Relaxed structures: VS2

In a sheet of VS2, every S atom was replaced by O or Se. Each began in the structure of VS2, and the atoms and the in-plane lattice relaxed within its symmetry.

A sheet of VO2, spin-polarized, unstable to distortion according to a learned potential, relaxed in LDA:
3
Lattice="0 2.8205 0 -2.4427 -1.4103 0 0 0 15.375" pbc="T T F"
O -0.814 1.41 6.699
V 0 0 7.688
O -1.628 0 8.676

A sheet of VSe2, relaxed in LDA:
3
Lattice="0 3.2233 0 -2.7914 -1.6116 0 0 0 16.112" pbc="T T F"
Se -0.93 1.612 6.483
V 0 0 8.056
Se -1.861 0 9.628

A sheet of VSe2, held on the lattice of VS2, relaxed in LDA:
3
Lattice="0 3.0875 0 -2.6739 -1.5438 0 0 0 15.9333" pbc="T T F"
Se -0.891 1.544 6.337
V 0 0 7.967
Se -1.783 0 9.596
